FeSO4F (C2/c)

The starting structure is Materials Project mp-1103970.

Method
VASP relaxed the atoms and the lattice in PBE+U, with PBE PAW potentials (O, F, S, Fe_pv), a 520 eV cutoff, Gaussian smearing of 0.05 eV, U = 5.3 eV on Fe d and 3×4×4 k-points along the computed cell's own vectors. r2SCAN was run once at that geometry, with no U, from the same starting spins. The spins are collinear and spin–orbit coupling is left out, so no moment has an orbital part. An atom's moment is the part within a sphere round it, so the atoms' moments needn't add up to the cell's. In a test, such moments on V to Ni lay typically 0.2 to 0.4 μB from measured ordered moments. In a test, a search of spin orders like the one below ended with antiparallel spins for three in four known antiferromagnets, and with parallel ones for seven in eight ferromagnets.

Computing times, on virtual CPUs of a shared Intel Xeon server
Method | k-points | Work | Runs | Total CPU time
PBE+U (VASP) | 3×4×4 | 1 cell of 28 atoms, relaxed | 10 | 8.3 h
r2SCAN (VASP) | 3×4×4 | 1 cell of 28 atoms, fixed geometry | 1 | 2.6 h
A total includes any relaxation, mostly from another method's geometry, and further runs for band edges, spin states, other properties or references, whose cells and meshes can differ.

The PBE+U formation energy is against the pure elements, each relaxed by the same method but with no U on Fe. It includes the fitted corrections of Wang et al. (2021) that the Materials Project uses: −0.687 eV for each O, −0.462 eV for each F and −2.256 eV for each Fe. In a test on known compounds, such values lay typically 0.05 eV per atom from measured enthalpies, and over 0.18 in one case of ten. It doesn't show whether the crystal is stable against other compounds.

Structure
The crystal is monoclinic (C2/c). Its 28-atom cell in fractional coordinates:
a, b, c = 7.326, 7.366, 7.433 Å; α, β, γ = 119.47°, 90°, 90°
O 0.9893 0.8331 0.0877
O 0.0107 0.1669 0.9123
O 0.9893 0.1669 0.4123
O 0.0107 0.8331 0.5877
O 0.2532 0.4097 0.3447
O 0.7468 0.5903 0.6553
O 0.2532 0.5903 0.1553
O 0.7468 0.4097 0.8447
O 0.4893 0.3331 0.0877
O 0.5107 0.6669 0.9123
O 0.4893 0.6669 0.4123
O 0.5107 0.3331 0.5877
O 0.7532 0.9097 0.3447
O 0.2468 0.0903 0.6553
O 0.7532 0.0903 0.1553
O 0.2468 0.9097 0.8447
F 0.8322 0.5 0.25
F 0.1678 0.5 0.75
F 0.3322 0 0.25
F 0.6678 0 0.75
S 0.3746 0.5 0.25
S 0.6254 0.5 0.75
S 0.8746 0 0.25
S 0.1254 0 0.75
Fe 0.75 0.25 0
Fe 0.25 0.25 0.5
Fe 0.25 0.75 0
Fe 0.75 0.75 0.5

Spin moments in μB, in the same order of atoms:
PBE+U: −0.06 0.06 0.06 −0.06 0.05 −0.05 −0.05 0.05 0.06 −0.06 −0.06 0.06 −0.05 0.05 0.05 −0.05 0.00 0.00 0.00 0.00 0.00 0.00 0.00 0.00 4.38 4.38 −4.38 −4.38
r2SCAN: −0.08 0.08 0.08 −0.08 0.07 −0.07 −0.07 0.07 0.08 −0.08 −0.08 0.08 −0.07 0.07 0.07 −0.07 0.00 0.00 0.00 0.00 0.00 0.00 0.00 0.00 4.21 4.21 −4.21 −4.21

Results
Property | Method and value
Net spin moment of the 28-atom cell | PBE+U gives 0.00 μB, r2SCAN gives 0.00 μB
Formation energy | PBE+U gives −1.994 eV/atom
Volume | PBE+U gives 12.47 Å³ per atom

In PBE+U the state given has antiparallel spins that cancel, and a gap at the computed k-points. Its spins started with sizes of 5 μB on Fe. The cell was doubled to hold this order. The crystal was first relaxed from a start with parallel spins, and two other patterns of signs were then tried at that geometry. The lower lay 53 meV per atom of Fe below the first state, so it was relaxed in its turn and is the one given. The first had parallel spins, with a net moment of 20.00 μB for this cell. An order that wasn't tried may lie lower. The relaxation kept the symmetry of the atoms and their starting spins. Any distortions of under 0.02 Å were then averaged out.

Experiment
The measured ordered moment of Fe is 4.32 μB at 2 K (Melot et al., 2011; it includes the orbital moment), while PBE+U gives 4.38 μB.